Relaxed structures: HfZrO4

In HfZrO4, every Zr atom was replaced by Ti, Ge, Sn or Ta. Each began in the structure of HfZrO4, and the atoms and the lattice relaxed within its symmetry.

HfSnO4 (R-3m), unstable to distortion according to a learned potential, relaxed in PBE (VASP):
{"group": "R-3m", "cell": {"a": 3.553, "c": 18.337}, "sites": [["Hf", "3a", 0, 0, 0], ["O", "6c", 0, 0, 0.1235], ["O", "6c", 0, 0, 0.3748], ["Sn", "3b", 0, 0, 0.5]]}

HfGeO4 (R-3m), held on the lattice of HfZrO4, relaxed in PBE (VASP):
{"group": "R-3m", "cell": {"a": 3.603, "c": 17.649}, "sites": [["Ge", "3b", 0, 0, 0.5], ["Hf", "3a", 0, 0, 0], ["O", "6c", 0, 0, 0.128], ["O", "6c", 0, 0, 0.3775]]}
